Crystal record: HfCoGa2 (Cmcm)

HfCoGa2 was modelled from ZrCoGa2 (Cmcm) by replacing Zr by Hf.

How was it computed?
The geometry is from r2SCAN (our DFT code, 500 eV cutoff) under symmetry constraints. Values from PBEsol (our DFT code), the machine-learned potential PET-OMat-S and vdW-DF2 (VASP) follow a separate relaxation.

Computing times, on virtual CPUs of a shared AMD EPYC server
Method | k-points | One run
r2SCAN (our DFT code) | 10×10×6 | 2.1 min on 1 CPU
PBEsol (our DFT code) | 10×10×6 | 80 s on 1 CPU
vdW-DF2 (VASP) | 10×10×6 | not given
r2SCAN (our DFT code, second run) | 10×10×6 | 69 s on 1 CPU
PET-OMat-S | n/a | under 1 s on 1 CPU
One run is the wall time to compute the 8-atom cell from scratch, at fixed geometry with those k-points, plus any analysis of its bands, orbitals and charges, which differs between methods.

The properties listed below are for a state with no moment on Co. vdW-DF2 is the second nonlocal van der Waals functional, made for molecules. The density of states is a broadened average over interpolated bands, and can be 20% or more from the value at the Fermi level itself.

Where are the atoms?
The crystal is orthorhombic (Cmcm). Its primitive cell in extended XYZ format, in Å:
8
Lattice="1.9949 -4.7009 0 1.9949 4.7009 0 0 0 6.3517" pbc="T T T"
Co 1.995 2.765 1.588
Co 1.995 -2.765 4.764
Ga 1.995 -1.293 0.319
Ga 1.995 1.293 6.033
Ga 1.995 1.293 3.495
Ga 1.995 -1.293 2.857
Hf 1.995 -3.995 1.588
Hf 1.995 3.995 4.764

What is known of its stability?
At 0 K, PBEsol finds no imaginary vibration at the zone centre.

What does the calculation predict?
Property | Method and value
Formation energy (eV/atom) | r2SCAN gives −0.474, PBEsol gives −0.543, PET-OMat-S gives −0.476, vdW-DF2 gives −0.279
Volume per atom (Å³) | r2SCAN gives 14.89, PBEsol gives 14.70, PET-OMat-S gives 15.34, vdW-DF2 gives 16.29
Bulk modulus (GPa) | r2SCAN gives 157, PBEsol gives 157, PET-OMat-S gives 134
Density of states at E_F (states/eV per atom) | r2SCAN gives 0.42, PBEsol gives 0.45, vdW-DF2 gives 0.52
Shear modulus (GPa) | r2SCAN gives 81, PBEsol gives 78, PET-OMat-S gives 62
Debye temperature from elasticity (K) | r2SCAN gives 374, PBEsol gives 368, PET-OMat-S gives 329

It has no band gap in r2SCAN, and the states at the Fermi level are mainly Co d and Hf d.